Relaxed structures: Ag9ZnIn2

One point defect at a time was put into Ag9ZnIn2: In-on-Ag antisite (site 3 of 4); In vacancy; Ag interstitial. The perfect cell has 24 atoms. Its lattice was held, and the atoms relaxed.

Ag9ZnIn2 (P4/mmm), relaxed in r2SCAN:
{"group": "P4/mmm", "cell": {"a": 4.153, "c": 12.328}, "sites": [["Ag", "1a", 0, 0, 0], ["Ag", "2e", 0, 0.5, 0.5], ["Ag", "2g", 0, 0, 0.3282], ["Ag", "4i", 0, 0.5, 0.1572], ["In", "2h", 0.5, 0.5, 0.3291], ["Zn", "1c", 0.5, 0.5, 0]]}

Ag9ZnIn2 (P4/mmm), relaxed in PBEsol:
{"group": "P4/mmm", "cell": {"a": 4.103, "c": 12.222}, "sites": [["Ag", "1a", 0, 0, 0], ["Ag", "2e", 0, 0.5, 0.5], ["Ag", "2g", 0, 0, 0.3283], ["Ag", "4i", 0, 0.5, 0.1577], ["In", "2h", 0.5, 0.5, 0.3292], ["Zn", "1c", 0.5, 0.5, 0]]}

A neutral In-on-Ag antisite (site 3 of 4) in Ag9ZnIn2 (P4/mmm), 24-atom cell, relaxed in r2SCAN:
{"group": "I4mm", "cell": {"a": 5.874, "c": 24.656}, "sites": [["Ag", "2a", 0, 0, 0.3364], ["Ag", "2a", 0, 0, 0.4989], ["Ag", "2a", 0, 0, 0.664], ["Ag", "2a", 0, 0, 0.8372], ["Ag", "2a", 0, 0, 0.9992], ["Ag", "8c", 0.2477, 0.2477, 0.7514], ["Ag", "8c", 0.2482, 0.2482, 0.5773], ["Ag", "8c", 0.25, 0.25, 0.9213], ["In", "2a", 0, 0, 0.1642], ["In", "4b", 0, 0.5, 0.1644], ["In", "4b", 0, 0.5, 0.3365], ["Zn", "4b", 0, 0.5, 0.4991]]}

A neutral In-on-Ag antisite (site 3 of 4) in Ag9ZnIn2 (P4/mmm), 24-atom cell, relaxed in PBEsol:
{"group": "I4mm", "cell": {"a": 5.803, "c": 24.444}, "sites": [["Ag", "2a", 0, 0, 0.3362], ["Ag", "2a", 0, 0, 0.4988], ["Ag", "2a", 0, 0, 0.6641], ["Ag", "2a", 0, 0, 0.8373], ["Ag", "2a", 0, 0, 0.9993], ["Ag", "8c", 0.2478, 0.2478, 0.7512], ["Ag", "8c", 0.2482, 0.2482, 0.5776], ["Ag", "8c", 0.25, 0.25, 0.4211], ["In", "2a", 0, 0, 0.1642], ["In", "4b", 0, 0.5, 0.1645], ["In", "4b", 0, 0.5, 0.3363], ["Zn", "4b", 0, 0.5, 0.4993]]}

A neutral In vacancy in Ag9ZnIn2 (P4/mmm), 24-atom cell, relaxed in r2SCAN:
{"group": "I4mm", "cell": {"a": 5.874, "c": 24.656}, "sites": [["Ag", "4b", 0, 0.5, 0.0017], ["Ag", "4b", 0, 0.5, 0.164], ["Ag", "4b", 0, 0.5, 0.3345], ["Ag", "8c", 0.2465, 0.2465, 0.0812], ["Ag", "8c", 0.2466, 0.2466, 0.2472], ["Ag", "8c", 0.2499, 0.2499, 0.4215], ["In", "2a", 0, 0, 0.3331], ["In", "2a", 0, 0, 0.6644], ["In", "2a", 0, 0, 0.8348], ["Zn", "2a", 0, 0, 0.0028], ["Zn", "2a", 0, 0, 0.5001]]}

A neutral In vacancy in Ag9ZnIn2 (P4/mmm), 24-atom cell, relaxed in PBEsol:
{"group": "I4mm", "cell": {"a": 5.803, "c": 24.444}, "sites": [["Ag", "4b", 0, 0.5, 0.0018], ["Ag", "4b", 0, 0.5, 0.1641], ["Ag", "4b", 0, 0.5, 0.3343], ["Ag", "8c", 0.2464, 0.2464, 0.2473], ["Ag", "8c", 0.2465, 0.2465, 0.0814], ["Ag", "8c", 0.25, 0.25, 0.4213], ["In", "2a", 0, 0, 0.3334], ["In", "2a", 0, 0, 0.6645], ["In", "2a", 0, 0, 0.8343], ["Zn", "2a", 0, 0, 0.0023], ["Zn", "2a", 0, 0, 0.5006]]}

A neutral Ag interstitial in Ag9ZnIn2 (P4/mmm), 24-atom cell, relaxed in r2SCAN:
25
Lattice="-4.1532 4.1532 0 -4.1532 -4.1532 0 4.1532 0 12.3278" pbc="T T T"
Zn -6.086 1.961 0.112
Zn -2.248 1.961 0.112
Ag -6.294 -0.026 1.834
Ag -2.041 -0.026 1.834
Ag -4.167 -2.064 1.886
Ag -4.167 2.014 2.065
Ag -4.167 0.052 3.837
In -2.092 -2.01 3.902
In -2.089 2.143 3.902
Ag -0.014 0.072 3.97
Ag -4.167 -1.786 5.79
Ag -6.134 0.143 5.903
Ag -2.201 0.143 5.903
Ag -0.014 -1.979 5.978
Ag -0.014 0.393 7.449
In -2.186 -1.893 7.987
In -1.995 2.26 7.987
Ag -4.167 0.25 8.177
Ag -0.014 -1.172 9.393
Ag -0.014 1.917 9.978
Ag -2.254 0.092 10.316
Ag 2.226 0.092 10.316
Ag -0.014 -2.415 11.505
Ag -0.014 0.164 12.22
Ag -0.014 3.511 12.244

A neutral Ag interstitial in Ag9ZnIn2 (P4/mmm), 24-atom cell, relaxed in PBEsol:
25
Lattice="-4.1035 4.1035 0 -4.1035 -4.1035 0 4.1035 0 12.2221" pbc="T T T"
Zn -6.012 1.943 0.093
Zn -2.222 1.943 0.093
Ag -4.117 -2.065 1.846
Ag -6.205 -0.027 1.825
Ag -2.029 -0.027 1.825
Ag -4.117 1.986 2.051
Ag -4.117 0.043 3.796
In -2.07 -1.991 3.867
Ag -0.014 0.067 3.935
In -2.061 2.113 3.867
Ag -4.117 -1.759 5.734
Ag -0.014 -1.954 5.93
Ag -6.056 0.141 5.852
Ag -2.178 0.141 5.852
Ag -0.014 0.399 7.366
In -2.165 -1.872 7.929
In -1.966 2.231 7.929
Ag -4.117 0.256 8.118
Ag -0.014 -1.126 9.293
Ag -0.014 1.896 9.918
Ag -2.23 0.068 10.243
Ag 2.202 0.068 10.243
Ag -0.014 -2.379 11.362
Ag -0.014 0.154 12.127
Ag -0.014 3.503 12.183
